Ni2Ag4Cu3Sn3 (P3m1)

The starting structure is that of Cu3Sn (Fm-3m), with 4/9 of the Cu replaced by Ag and 2/9 of the Cu replaced by Ni in one ordered arrangement.

Method
VASP relaxed the cell in r2SCAN, with PBE PAW potentials (Ni, Cu, Ag, Sn_d), a 500 eV cutoff, Gaussian smearing of 0.1 eV. A copy was also relaxed with PBEsol (VASP) and the machine-learned potential PET-OMat-S.

Computing times, on virtual CPUs of a shared Intel Xeon server
Method | k-points | One run
r2SCAN (VASP) | 8×8×3 | not given
r2SCAN (GPAW) | 8×8×3 | 17 min on 8 CPUs
PBEsol (VASP) | 8×8×3 | not given
LAK (VASP) | 8×8×3 | not given
PET-OMat-S | n/a | under 1 s on 1 CPU
One run is the wall time to compute the 12-atom cell from scratch, at fixed geometry with those k-points, plus any analysis of its bands, orbitals and charges, which differs between methods.

A machine-learned potential finds that this structure, once disturbed, distorts and gains at least 64 meV per atom. The properties listed below are for a state with no moment on Ni. The density of states is a broadened average over interpolated bands, and can be 20% or more from the value at the Fermi level itself.

Structure
The crystal is trigonal (P3m1). Its primitive cell in POSCAR format:
Ni2Ag4Cu3Sn3
1.0
4.4447 0 0
-2.2224 3.8492 0
0 0 11.2
Ni Cu Ag Sn
2 3 4 3
Direct
0.6667 0.3333 0.0813
0.6667 0.3333 0.8593
0 0 0.4833
0.3333 0.6667 0.4337
0.3333 0.6667 0.9097
0.3333 0.6667 0.1503
0 0 0.2453
0.6667 0.3333 0.5822
0 0 0.7509
0 0 0.9949
0.6667 0.3333 0.3344
0.3333 0.6667 0.6747

Properties
Property | Method and value
Formation energy (eV/atom) | r2SCAN gives 0.150, PBEsol gives 0.073, PET-OMat-S gives 0.092
Volume per atom (Å³) | r2SCAN gives 15.97, PBEsol gives 15.57, PET-OMat-S gives 16.39
Density of states within 0.4 eV of E_F (states/eV per atom) | r2SCAN gives 0.37, PBEsol gives 0.38

It has no band gap in r2SCAN.

Stability
At 0 K, PET-OMat-S finds it unstable, with imaginary vibration in a supercell of 48 atoms (down to 53i cm⁻¹). In r2SCAN it is unstable against its elements.